Relaxed structures: Ag2SnSSe2

In Ag2SnSSe2, one Ag atom in 12 was replaced by Mg, Cd or Hg. All runs used one cell of 36 atoms, in which the atoms and the lattice relaxed.

Ag2SnSSe2 (Cm), relaxed in r2SCAN:
{"group": "Cm", "cell": {"a": 7.355, "b": 12.66, "c": 6.855, "beta": 90.0}, "sites": [["Ag", "4b", 0.1615, 0.1501, 0.4999], ["Ag", "4b", 0.3387, 0.3502, 0], ["S", "2a", 0.1495, 0.5, 0.8507], ["S", "2a", 0.3502, 0, 0.3508], ["Se", "4b", 0.1793, 0.1674, 0.8824], ["Se", "4b", 0.3208, 0.3327, 0.3824], ["Sn", "2a", 0.1667, 0.5, 0.482], ["Sn", "2a", 0.3331, 0, 0.982]]}

Ag2SnSSe2 (Cm), relaxed in PBEsol:
{"group": "Cm", "cell": {"a": 7.235, "b": 12.485, "c": 6.821, "beta": 90.0}, "sites": [["Ag", "4b", 0.1672, 0.1507, 0.0016], ["Ag", "4b", 0.3325, 0.3489, 0.5015], ["S", "2a", 0.1546, 0.5, 0.3544], ["S", "2a", 0.346, 0, 0.8542], ["Se", "4b", 0.1719, 0.1701, 0.3787], ["Se", "4b", 0.3279, 0.3297, 0.8788], ["Sn", "2a", 0.17, 0.5, 0.9825], ["Sn", "2a", 0.3304, 0, 0.4824]]}

Mg substituting for Ag in Ag2SnSSe2 (Cm), 1 in 12, relaxed in r2SCAN:
36
Lattice="-6.2849 3.6553 -6.9516 6.2834 3.6699 -6.9426 -0.0132 -7.3388 -6.9542" pbc="T T T"
Se -2.2 -1.304 -16.528
Se 2.115 -1.342 -16.467
S -0.027 2.537 -16.406
Ag -1.989 -1.295 -13.909
Mg 2.029 -1.231 -13.891
Sn -0.059 2.415 -13.841
Se -2.133 1.216 -13.075
Se 2.098 1.237 -13.123
Se -4.223 -2.457 -12.992
S 0.067 -2.534 -12.98
Se 4.167 -2.437 -13.035
S 0.04 4.699 -12.797
Ag -1.901 1.236 -10.467
Ag 1.943 1.238 -10.489
Ag -4.343 -2.502 -10.361
Ag 4.281 -2.461 -10.379
Sn 0.003 -2.395 -10.321
Sn -0.052 4.91 -10.266
Se -2.113 -1.243 -9.588
Se -4.197 2.372 -9.616
Se 4.189 2.406 -9.584
Se 2.083 -1.214 -9.542
S 0.009 2.554 -9.411
S -0.011 -4.708 -9.335
Ag -1.886 -1.124 -6.969
Ag -4.471 2.44 -7.022
Ag 4.445 2.369 -6.965
Ag 1.882 -1.231 -6.914
Sn 0.033 2.44 -6.895
Sn 0.004 -4.895 -6.814
Se 2.11 1.288 -6.111
Se -2.1 1.376 -6.115
S -0.049 -2.571 -5.891
Ag -1.781 1.218 -3.516
Ag 1.794 1.213 -3.503
Sn -0.011 -2.454 -3.369

Mg substituting for Ag in Ag2SnSSe2 (Cm), 1 in 12, relaxed in PBEsol:
36
Lattice="-6.2194 3.5986 -6.8814 6.2217 3.6133 -6.8757 -0.0115 -7.2416 -6.8942" pbc="T T T"
Se -2.203 -1.239 -16.351
Se 2.122 -1.295 -16.335
S -0.019 2.461 -16.271
Ag -1.927 -1.304 -13.785
Mg 2.014 -1.221 -13.76
Sn -0.067 2.373 -13.711
Se 2.105 1.234 -12.963
Se -4.114 -2.46 -12.865
S 0.05 -2.513 -12.851
Se 4.129 -2.462 -12.901
Se -2.132 1.153 -12.923
S 0.026 4.676 -12.721
Ag -1.893 1.242 -10.356
Ag 1.914 1.227 -10.377
Ag -4.304 -2.44 -10.28
Ag 4.242 -2.386 -10.303
Sn 0.001 -2.361 -10.222
Sn -0.063 4.852 -10.175
Se -2.122 -1.203 -9.489
Se -4.12 2.376 -9.492
Se 4.108 2.393 -9.481
Se 2.091 -1.182 -9.433
S -0.016 -4.696 -9.301
S 0.008 2.478 -9.347
Ag 1.874 -1.264 -6.852
Ag -1.858 -1.171 -6.919
Ag 4.359 2.307 -6.909
Ag -4.389 2.376 -6.932
Sn 0.027 -4.851 -6.765
Sn 0.029 2.355 -6.824
Se 2.119 1.206 -6.03
Se -2.109 1.28 -6.041
S -0.041 -2.511 -5.858
Ag -1.804 1.221 -3.476
Ag 1.816 1.229 -3.462
Sn -0.007 -2.392 -3.334

Cd substituting for Ag in Ag2SnSSe2 (Cm), 1 in 12, relaxed in r2SCAN:
36
Lattice="-6.2962 3.6649 -6.9606 6.2916 3.671 -6.953 -0.0076 -7.354 -6.9663" pbc="T T T"
Se -2.205 -1.317 -16.551
Se 2.136 -1.33 -16.579
S -0.028 2.538 -16.423
Ag -1.991 -1.278 -13.935
Cd 2.07 -1.207 -13.937
Sn -0.063 2.429 -13.857
Se -2.136 1.228 -13.092
Se 2.114 1.306 -13.108
S 0.022 -2.555 -12.974
Se -4.211 -2.469 -13.026
Se 4.219 -2.495 -13.02
S 0.022 4.714 -12.826
Ag -1.9 1.247 -10.48
Ag 1.917 1.241 -10.475
Ag -4.35 -2.465 -10.397
Ag 4.284 -2.475 -10.36
Sn -0.004 -2.411 -10.338
Sn -0.06 4.924 -10.291
Se -2.11 -1.239 -9.602
Se 2.077 -1.223 -9.567
Se -4.206 2.375 -9.625
Se 4.193 2.393 -9.607
S 0.001 2.575 -9.41
S -0.015 -4.722 -9.347
Ag -1.839 -1.14 -6.993
Ag 4.427 2.346 -6.994
Ag -4.465 2.432 -7.024
Ag 1.88 -1.233 -6.937
Sn 0.016 2.446 -6.89
Sn 0.02 -4.923 -6.822
Se 2.096 1.285 -6.116
Se -2.106 1.351 -6.126
S -0.035 -2.597 -5.896
Ag -1.758 1.196 -3.528
Ag 1.784 1.208 -3.503
Sn -0.006 -2.463 -3.373

Cd substituting for Ag in Ag2SnSSe2 (Cm), 1 in 12, relaxed in PBEsol:
36
Lattice="-6.2308 3.6076 -6.8909 6.2276 3.614 -6.8846 -0.0071 -7.2483 -6.9019" pbc="T T T"
Se 2.14 -1.273 -16.43
Se -2.209 -1.247 -16.372
S -0.024 2.466 -16.283
Ag -1.951 -1.288 -13.805
Cd 2.056 -1.207 -13.807
Sn -0.068 2.377 -13.723
Se 2.119 1.278 -12.951
Se -4.12 -2.466 -12.89
S 0.013 -2.511 -12.86
Se 4.164 -2.509 -12.881
Se -2.141 1.167 -12.937
S 0.015 4.681 -12.744
Ag 1.899 1.235 -10.366
Ag -1.891 1.254 -10.369
Ag -4.307 -2.397 -10.309
Ag 4.242 -2.395 -10.28
Sn -0.002 -2.369 -10.242
Sn -0.067 4.864 -10.196
Se -2.115 -1.194 -9.499
Se -4.127 2.38 -9.502
Se 4.112 2.387 -9.496
Se 2.083 -1.183 -9.449
S -0.017 -4.7 -9.311
S 0.002 2.497 -9.344
Ag 1.867 -1.265 -6.866
Ag -1.83 -1.177 -6.934
Ag 4.353 2.284 -6.928
Ag -4.391 2.371 -6.939
Sn 0.03 -4.869 -6.771
Sn 0.017 2.368 -6.82
Se -2.115 1.27 -6.053
Se 2.106 1.207 -6.037
S -0.034 -2.528 -5.86
Ag -1.786 1.206 -3.491
Ag 1.806 1.224 -3.466
Sn -0.004 -2.397 -3.334

Hg substituting for Ag in Ag2SnSSe2 (Cm), 1 in 12, relaxed in r2SCAN:
36
Lattice="-6.2984 3.6632 -6.9602 6.2882 3.6612 -6.9518 -0.0034 -7.3673 -6.9786" pbc="T T T"
Se 2.133 -1.338 -16.651
Se -2.209 -1.329 -16.539
S -0.04 2.519 -16.419
Hg 2.206 -1.098 -14.024
Ag -1.947 -1.301 -13.922
Sn -0.084 2.427 -13.86
Se -4.193 -2.485 -13.05
Se -2.144 1.213 -13.093
Se 2.109 1.357 -13.07
S 0.057 -2.57 -12.966
Se 4.226 -2.534 -13.02
S -0.004 4.709 -12.831
Ag -1.887 1.23 -10.479
Sn -0.01 -2.451 -10.376
Ag 4.275 -2.49 -10.367
Ag -4.367 -2.447 -10.431
Ag 1.88 1.215 -10.439
Sn -0.084 4.912 -10.288
Se -2.102 -1.269 -9.62
Se 2.057 -1.26 -9.577
Se -4.2 2.355 -9.615
Se 4.173 2.367 -9.603
S -0.021 -4.752 -9.391
S -0.012 2.578 -9.377
Ag -1.802 -1.15 -7.017
Ag 4.392 2.331 -6.992
Ag -4.469 2.427 -7.014
Ag 1.853 -1.262 -6.947
Sn 0.007 2.45 -6.853
Sn 0.032 -4.942 -6.845
Se -2.117 1.327 -6.133
Se 2.08 1.253 -6.114
S -0.044 -2.623 -5.885
Ag -1.766 1.167 -3.54
Ag 1.8 1.189 -3.496
Sn -0.01 -2.462 -3.367

Hg substituting for Ag in Ag2SnSSe2 (Cm), 1 in 12, relaxed in PBEsol:
36
Lattice="-6.2331 3.6075 -6.8932 6.2249 3.6065 -6.8861 -0.0032 -7.2564 -6.9122" pbc="T T T"
Se 2.138 -1.272 -16.492
Se -2.209 -1.259 -16.371
S -0.034 2.457 -16.283
Hg 2.141 -1.151 -13.87
Ag -1.924 -1.304 -13.803
Sn -0.08 2.374 -13.728
Se -4.111 -2.472 -12.911
S 0.036 -2.516 -12.861
Se 4.174 -2.54 -12.876
Se -2.146 1.158 -12.945
Se 2.117 1.308 -12.931
S -0.001 4.678 -12.754
Ag -1.881 1.243 -10.375
Ag -4.318 -2.375 -10.336
Sn -0.008 -2.396 -10.27
Ag 4.237 -2.407 -10.279
Ag 1.875 1.218 -10.347
Sn -0.082 4.854 -10.202
Se -2.108 -1.212 -9.511
Se 2.068 -1.209 -9.458
Se -4.12 2.368 -9.499
Se 4.096 2.373 -9.496
S -0.018 -4.723 -9.343
S -0.007 2.499 -9.325
Ag 1.852 -1.283 -6.874
Ag -1.811 -1.183 -6.946
Ag 4.333 2.273 -6.93
Ag -4.397 2.372 -6.936
Sn 0.036 -4.88 -6.789
Sn 0.008 2.374 -6.797
Se -2.126 1.256 -6.062
Se 2.095 1.188 -6.038
S -0.04 -2.546 -5.855
Ag -1.794 1.19 -3.502
Ag 1.816 1.209 -3.464
Sn -0.006 -2.392 -3.331
